Relaxed structures: Y2C

The outermost plane of Y on both faces of a (11-20) film of Y2C was replaced by Sc, Ti or La. The film has 12 atoms in its cell. They relaxed, at the in-plane lattice that an earlier step gave it.

A (11-20) film of Y2C, about 7 Å thick, relaxed in PBEsol (VASP):
12
Lattice="6.4213 -0.0009 0 -1.9728 5.8419 0 0 0 18.3411" pbc="T T F"
Y 0.77 1.54 6.521
Y 3.678 4.301 6.521
C -0.986 2.921 6.935
C 0 0 8.055
Y 4.45 1.458 8.373
Y -0.001 4.383 8.373
Y 0.985 1.462 9.968
Y 3.463 4.379 9.968
C -0.986 2.921 10.286
C 0 0 11.406
Y 4.665 1.38 11.82
Y -0.216 4.461 11.82

A (11-20) film of Y2C, about 7 Å thick, with Sc for the outermost Y, relaxed in PBEsol (VASP):
12
Lattice="6.4213 -0.0009 0 -1.9728 5.8419 0 0 0 18.3015" pbc="T T F"
Sc 0.655 1.551 6.697
Sc 3.793 4.29 6.697
C -0.986 2.921 6.9
C 0 0 8.041
Y 4.416 1.473 8.345
Y 0.032 4.368 8.345
Y 1.019 1.448 9.956
Y 3.43 4.393 9.956
C -0.986 2.921 10.26
C 0 0 11.401
Sc 4.78 1.369 11.605
Sc -0.331 4.472 11.605

A (11-20) film of Y2C, about 7 Å thick, with Ti for the outermost Y, spin-polarized, relaxed in PBEsol (VASP):
12
Lattice="6.4213 -0.0009 0 -1.9728 5.8419 0 0 0 18.3015" pbc="T T F"
Ti 0.521 1.59 6.858
C -0.986 2.921 6.852
Ti 3.928 4.251 6.858
C 0 0 7.978
Y 4.367 1.526 8.411
Y 0.081 4.315 8.411
Y 1.068 1.394 9.89
Y 3.381 4.447 9.89
C -0.986 2.921 10.323
C 0 0 11.449
Ti 4.914 1.33 11.443
Ti -0.466 4.511 11.443

A (11-20) film of Y2C, about 7 Å thick, with La for the outermost Y, relaxed in PBEsol (VASP):
12
Lattice="6.4213 -0.0009 0 -1.9728 5.8419 0 0 0 18.3015" pbc="T T F"
La 0.824 1.516 6.34
La 3.624 4.325 6.34
C -0.986 2.921 6.877
C 0 0 8.047
Y 4.454 1.482 8.38
Y -0.005 4.359 8.38
Y 0.981 1.438 9.921
Y 3.467 4.403 9.921
C -0.986 2.921 10.254
C 0 0 11.424
La 4.611 1.404 11.962
La -0.162 4.437 11.962
